Relaxed structures: RhSbSe

In RhSbSe, a fraction x of the Sb atoms was replaced by As. Every composition used one cell of 12 atoms with 4 of these sites, and the atoms and the lattice relaxed.

RhSbSe (P213), relaxed in HSE06 (our DFT code):
{"group": "P2_13", "cell": {"a": 6.18}, "sites": [["Rh", "4a", 0.2449, 0.7449, 0.7551], ["Sb", "4a", 0.1271, 0.8729, 0.3729], ["Se", "4a", 0.1288, 0.3712, 0.6288]]}

RhSbSe (P213), relaxed in r2SCAN+SOC (our DFT code):
{"group": "P2_13", "cell": {"a": 6.225}, "sites": [["Rh", "4a", 0.2461, 0.7461, 0.7539], ["Sb", "4a", 0.1271, 0.8729, 0.3729], ["Se", "4a", 0.1287, 0.3713, 0.6287]]}

RhSbSe (P213), relaxed in TM (VASP):
{"group": "P2_13", "cell": {"a": 6.176}, "sites": [["Rh", "4a", 0.2445, 0.7445, 0.7555], ["Sb", "4a", 0.1257, 0.8743, 0.3743], ["Se", "4a", 0.1279, 0.3721, 0.6279]]}

Rh4Sb3AsSe4 (R3), relaxed in PBEsol (our DFT code):
{"group": "R3", "cell": {"a": 8.594, "c": 10.697}, "sites": [["As", "3a", 0, 0, 0.6286], ["Rh", "3a", 0, 0, 0.256], ["Rh", "9b", 0.0052, 0.4958, 0.2494], ["Sb", "9b", 0.0005, 0.7496, 0.124], ["Se", "3a", 0, 0, 0.8653], ["Se", "9b", 0.0859, 0.4179, 0.0433]]}

Rh4Sb3AsSe4 (R3), relaxed in r2SCAN (our DFT code):
{"group": "R3", "cell": {"a": 8.682, "c": 10.773}, "sites": [["As", "3a", 0, 0, 0.6302], ["Rh", "3a", 0, 0, 0.2538], ["Rh", "9b", 0.0066, 0.4989, 0.2501], ["Sb", "9b", 0.0032, 0.7509, 0.1237], ["Se", "3a", 0, 0, 0.8641], ["Se", "9b", 0.0867, 0.4172, 0.0435]]}

Rh4Sb3AsSe4 (R3), relaxed in r2SCAN+SOC (our DFT code):
{"group": "R3", "cell": {"a": 8.684, "c": 10.773}, "sites": [["As", "3a", 0, 0, 0.6302], ["Rh", "3a", 0, 0, 0.2537], ["Rh", "9b", 0.0067, 0.4989, 0.2501], ["Sb", "9b", 0.0031, 0.7509, 0.1237], ["Se", "3a", 0, 0, 0.8641], ["Se", "9b", 0.0867, 0.4173, 0.0435]]}

Rh2SbAsSe2 (P21), relaxed in PBEsol (our DFT code):
{"group": "P2_1", "cell": {"a": 6.048, "b": 6.048, "c": 6.055, "beta": 91.32}, "sites": [["As", "2a", 0.3805, 0.1286, 0.8712], ["Rh", "2a", 0.005, 0.2531, 0.7595], ["Rh", "2a", 0.4931, 0.7507, 0.7567], ["Sb", "2a", 0.1251, 0.3725, 0.3744], ["Se", "2a", 0.124, 0.6268, 0.8776], ["Se", "2a", 0.3822, 0.8683, 0.363]]}

Rh2SbAsSe2 (P21), relaxed in r2SCAN (our DFT code):
{"group": "P2_1", "cell": {"a": 6.101, "b": 6.102, "c": 6.11, "beta": 91.1}, "sites": [["As", "2a", 0.3819, 0.1305, 0.8697], ["Rh", "2a", 0.0069, 0.2511, 0.7574], ["Rh", "2a", 0.4954, 0.7525, 0.7587], ["Sb", "2a", 0.123, 0.3711, 0.3723], ["Se", "2a", 0.1227, 0.6277, 0.8764], ["Se", "2a", 0.3834, 0.867, 0.3617]]}

Rh2SbAsSe2 (P21), relaxed in r2SCAN+SOC (our DFT code):
{"group": "P2_1", "cell": {"a": 6.102, "b": 6.103, "c": 6.11, "beta": 91.07}, "sites": [["As", "2a", 0.3819, 0.1305, 0.8698], ["Rh", "2a", 0.0068, 0.2511, 0.7574], ["Rh", "2a", 0.4953, 0.7525, 0.7588], ["Sb", "2a", 0.1231, 0.3711, 0.3723], ["Se", "2a", 0.1227, 0.6277, 0.8764], ["Se", "2a", 0.3834, 0.867, 0.3618]]}

Rh2SbAsSe2 (P21), relaxed in TM (VASP):
{"group": "P2_1", "cell": {"a": 6.062, "b": 6.062, "c": 6.07, "beta": 91.33}, "sites": [["As", "2a", 0.119, 0.1292, 0.1296], ["Rh", "2a", 0.0058, 0.7516, 0.2428], ["Rh", "2a", 0.4943, 0.2522, 0.2417], ["Sb", "2a", 0.3755, 0.3721, 0.6259], ["Se", "2a", 0.1173, 0.8679, 0.6375], ["Se", "2a", 0.3762, 0.6271, 0.1226]]}

Rh4SbAs3Se4 (R3), relaxed in PBEsol (our DFT code):
{"group": "R3", "cell": {"a": 8.52, "c": 10.24}, "sites": [["As", "9b", 0.0069, 0.754, 0.1241], ["Rh", "3a", 0, 0, 0.247], ["Rh", "9b", 0.1654, 0.8259, 0.5832], ["Sb", "3a", 0, 0, 0.6261], ["Se", "3a", 0, 0, 0.8764], ["Se", "9b", 0.0865, 0.4091, 0.0429]]}

Rh4SbAs3Se4 (R3), relaxed in r2SCAN (our DFT code):
{"group": "R3", "cell": {"a": 8.584, "c": 10.351}, "sites": [["As", "9b", 0.0088, 0.7549, 0.1233], ["Rh", "3a", 0, 0, 0.2452], ["Rh", "9b", 0.1634, 0.8251, 0.5838], ["Sb", "3a", 0, 0, 0.628], ["Se", "3a", 0, 0, 0.8751], ["Se", "9b", 0.0874, 0.4083, 0.0434]]}

Rh4SbAs3Se4 (R3), relaxed in r2SCAN+SOC (our DFT code):
{"group": "R3", "cell": {"a": 8.584, "c": 10.353}, "sites": [["As", "9b", 0.0088, 0.7549, 0.1233], ["Rh", "3a", 0, 0, 0.2452], ["Rh", "9b", 0.1634, 0.825, 0.5838], ["Sb", "3a", 0, 0, 0.628], ["Se", "3a", 0, 0, 0.8751], ["Se", "9b", 0.0874, 0.4083, 0.0434]]}

RhAsSe (P213), relaxed in r2SCAN+SOC (our DFT code):
{"group": "P2_13", "cell": {"a": 5.97}, "sites": [["As", "4a", 0.1318, 0.8682, 0.3682], ["Rh", "4a", 0.245, 0.245, 0.245], ["Se", "4a", 0.1328, 0.3672, 0.6328]]}
